Relaxed structures: MnFe2Ni9

The amount of Ag in MnFe2Ni9 was varied, by putting it in place of one Ni atom (site 4 of 4) in cells of 24 and 12 atoms. In each cell the atoms and the lattice relaxed.

MnFe2Ni9 (Cmmm), spin-polarized, relaxed in r2SCAN (VASP):
{"group": "Cmmm", "cell": {"a": 4.989, "b": 14.962, "c": 3.525}, "sites": [["Fe", "4i", 0, 0.1659, 0], ["Mn", "2b", 0, 0.5, 0], ["Ni", "2a", 0, 0, 0], ["Ni", "4f", 0.25, 0.25, 0.5], ["Ni", "4i", 0, 0.3314, 0], ["Ni", "8q", 0.2472, 0.0849, 0.5]]}

Ag substituting for Ni (site 4 of 4) in MnFe2Ni9 (Cmmm), 5.56% Ag, spin-polarized, relaxed in r2SCAN (VASP):
{"group": "C2/m", "cell": {"a": 10.091, "b": 7.055, "c": 7.997, "beta": 108.26}, "sites": [["Ag", "2a", 0, 0, 0], ["Fe", "4i", 0.0837, 0.5, 0.3333], ["Fe", "4i", 0.0857, 0, 0.3441], ["Mn", "4i", 0.2436, 0.5, 0.9991], ["Ni", "2b", 0, 0.5, 0], ["Ni", "4f", 0.25, 0.25, 0.5], ["Ni", "4h", 0, 0.2522, 0.5], ["Ni", "4i", 0.1639, 0, 0.6638], ["Ni", "4i", 0.1674, 0.5, 0.6616], ["Ni", "8j", 0.0814, 0.2554, 0.8248], ["Ni", "8j", 0.1692, 0.2551, 0.1752]]}

Ag substituting for Ni (site 4 of 4) in MnFe2Ni9 (Cmmm), 5.56% Ag, spin-polarized, relaxed in PBEsol (VASP):
{"group": "C2/m", "cell": {"a": 9.998, "b": 7.003, "c": 7.922, "beta": 108.38}, "sites": [["Ag", "2a", 0, 0, 0], ["Fe", "4i", 0.0837, 0.5, 0.3332], ["Fe", "4i", 0.0857, 0, 0.3439], ["Mn", "4i", 0.2434, 0.5, 0.9992], ["Ni", "2b", 0, 0.5, 0], ["Ni", "4f", 0.25, 0.25, 0.5], ["Ni", "4h", 0, 0.2519, 0.5], ["Ni", "4i", 0.164, 0, 0.6642], ["Ni", "4i", 0.1676, 0.5, 0.6623], ["Ni", "8j", 0.0823, 0.2555, 0.8261], ["Ni", "8j", 0.1693, 0.2553, 0.1738]]}

Ag substituting for Ni (site 4 of 4) in MnFe2Ni9 (Cmmm), 11.1% Ag, spin-polarized, relaxed in r2SCAN (VASP):
{"group": "Cmmm", "cell": {"a": 5.125, "b": 15.527, "c": 3.486}, "sites": [["Ag", "2a", 0, 0, 0], ["Fe", "4i", 0, 0.172, 0], ["Mn", "2b", 0, 0.5, 0], ["Ni", "4f", 0.25, 0.25, 0.5], ["Ni", "4i", 0, 0.3305, 0], ["Ni", "8q", 0.2451, 0.4089, 0.5]]}

Ag substituting for Ni (site 4 of 4) in MnFe2Ni9 (Cmmm), 11.1% Ag, spin-polarized, relaxed in PBEsol (VASP):
{"group": "Cmmm", "cell": {"a": 5.085, "b": 15.297, "c": 3.471}, "sites": [["Ag", "2a", 0, 0, 0], ["Fe", "4i", 0, 0.1719, 0], ["Mn", "2b", 0, 0.5, 0], ["Ni", "4f", 0.25, 0.25, 0.5], ["Ni", "4i", 0, 0.3307, 0], ["Ni", "8q", 0.2435, 0.4101, 0.5]]}
